Relaxed structures: CdHgS2

In CdHgS2, a fraction x of the S atoms was replaced by Te. Every composition used one cell of 16 atoms with 8 of these sites, and the atoms and the lattice relaxed.

CdHgS2 (Fdd2), relaxed in HSE06 (VASP):
{"group": "Fdd2", "cell": {"a": 8.352, "b": 8.354, "c": 11.839}, "sites": [["Cd", "8a", 0, 0, 0.75], ["Hg", "8a", 0, 0, 0.2501], ["S", "16b", 0.0012, 0.2488, 0.875]]}

CdHgS2 (Fdd2), relaxed in PBEsol (VASP):
{"group": "Fdd2", "cell": {"a": 8.282, "b": 8.283, "c": 11.734}, "sites": [["Cd", "8a", 0, 0, 0.75], ["Hg", "8a", 0, 0, 0.2499], ["S", "16b", 0.0017, 0.2484, 0.875]]}

CdHgS2 (Fdd2), relaxed in r2SCAN (VASP):
{"group": "Fdd2", "cell": {"a": 8.352, "b": 8.352, "c": 11.836}, "sites": [["Cd", "8a", 0, 0, 0.7502], ["Hg", "8a", 0, 0, 0.2498], ["S", "16b", 0.0019, 0.2483, 0.875]]}

Cd4Hg4TeS7 (P1), relaxed in PBEsol (VASP):
16
Lattice="-2.963 2.968 -5.941 2.9718 -2.9687 -5.9457 -5.9371 -5.9391 0.004" pbc="T T T"
Hg 0.002 -2.954 -8.851
Cd -2.958 0.006 -8.878
Te -4.448 -4.522 -7.426
S -1.496 -1.467 -7.439
Cd 0.001 -5.921 -5.951
Hg -2.898 -2.883 -5.862
Cd -0.136 -0.129 -5.817
S -1.418 -4.416 -4.457
S 1.451 -1.525 -4.451
S -4.435 -1.422 -4.457
S -1.522 1.466 -4.456
Hg -3.019 -5.857 -3.079
Cd -5.806 -3.081 -3.131
S -4.438 -4.431 -1.483
S -1.48 -1.496 -1.48
Hg -5.936 -5.915 -0.02

Cd4Hg4TeS7 (P1), relaxed in r2SCAN (VASP):
16
Lattice="-2.9884 2.995 -5.992 2.9974 -2.9951 -5.9965 -5.9872 -5.9914 0.0045" pbc="T T T"
Cd -2.981 0.005 -8.953
Hg 0.004 -2.975 -8.919
Te -4.49 -4.567 -7.489
S -1.512 -1.48 -7.499
Cd 0.003 -5.971 -6
Hg -2.938 -2.911 -5.917
Cd -0.144 -0.135 -5.862
S -1.428 -4.449 -4.5
S 1.461 -1.539 -4.489
S -4.474 -1.431 -4.492
S -1.535 1.48 -4.493
Cd -5.852 -3.109 -3.158
Hg -3.03 -5.913 -3.109
S -4.469 -4.469 -1.499
S -1.491 -1.512 -1.492
Hg -5.983 -5.96 -0.026

CdHgTeS (Cc), relaxed in HSE06 (VASP):
{"group": "Cc", "cell": {"a": 8.819, "b": 8.818, "c": 7.623, "beta": 125.29}, "sites": [["Cd", "4a", 0.1064, 0.3542, 0.9991], ["Hg", "4a", 0.1418, 0.113, 0.5008], ["S", "4a", 0.2514, 0.1244, 0.2496], ["Te", "4a", 0.2504, 0.3779, 0.7505]]}

CdHgTeS (Cc), relaxed in PBEsol (VASP):
{"group": "Cc", "cell": {"a": 8.752, "b": 8.746, "c": 7.55, "beta": 125.39}, "sites": [["Cd", "4a", 0.106, 0.3538, 0.999], ["Hg", "4a", 0.1425, 0.1124, 0.5008], ["S", "4a", 0.2516, 0.1247, 0.2496], ["Te", "4a", 0.2499, 0.3786, 0.7507]]}

CdHgTeS (Cc), relaxed in r2SCAN (VASP):
{"group": "Cc", "cell": {"a": 8.819, "b": 8.81, "c": 7.63, "beta": 125.27}, "sites": [["Cd", "4a", 0.1431, 0.3969, 0.9991], ["Hg", "4a", 0.1082, 0.1362, 0.5004], ["S", "4a", 0.2476, 0.3745, 0.7496], ["Te", "4a", 0.2511, 0.1289, 0.2509]]}

Cd2Hg2Te3S (P1), relaxed in PBEsol (VASP):
16
Lattice="-3.1623 3.1752 -6.3176 3.1843 -3.1747 -6.3282 -6.3501 -6.3534 0.0112" pbc="T T T"
Cd -3.293 -6.233 -9.358
Hg -6.25 -3.285 -9.42
S -4.748 -4.754 -7.896
Te -1.574 -1.587 -7.9
Cd -6.205 -6.232 -6.434
Hg -3.247 -3.284 -6.368
Te -7.895 -4.785 -4.724
Te -1.546 -4.783 -4.735
Te -4.788 -1.606 -4.738
Te 1.56 -1.605 -4.749
Hg -3.086 -0.109 -3.102
Cd -0.129 -3.056 -3.041
Te -4.76 -4.764 -1.572
S -1.584 -1.578 -1.579
Cd -3.04 -3.056 -0.117
Hg -0.083 -0.108 -0.051

Cd2Hg2Te3S (P1), relaxed in r2SCAN (VASP):
16
Lattice="-3.1969 3.2016 -6.3863 3.2091 -3.2013 -6.3923 -6.4078 -6.4048 0.0063" pbc="T T T"
Cd -3.332 -6.284 -9.457
Hg -6.319 -3.311 -9.531
S -4.797 -4.795 -7.982
Te -1.595 -1.599 -7.985
Cd -6.265 -6.284 -6.509
Hg -3.277 -3.309 -6.431
Te -7.969 -4.823 -4.78
Te -1.562 -4.822 -4.786
Te -4.837 -1.618 -4.792
Te 1.57 -1.617 -4.798
Cd -0.134 -3.082 -3.07
Hg -3.121 -0.109 -3.144
Te -4.805 -4.801 -1.593
S -1.6 -1.593 -1.596
Cd -3.067 -3.082 -0.123
Hg -0.079 -0.107 -0.044

CdHgTe2 (Fdd2), relaxed in HSE06 (VASP):
{"group": "Fdd2", "cell": {"a": 9.277, "b": 9.279, "c": 13.145}, "sites": [["Cd", "8a", 0, 0, 0.75], ["Hg", "8a", 0, 0, 0.2501], ["Te", "16b", 0, 0.25, 0.375]]}

CdHgTe2 (Fdd2), relaxed in r2SCAN (VASP):
{"group": "Fdd2", "cell": {"a": 9.285, "b": 9.288, "c": 13.138}, "sites": [["Cd", "8a", 0, 0, 0.7502], ["Hg", "8a", 0, 0, 0.2498], ["Te", "16b", 0.0006, 0.2496, 0.875]]}
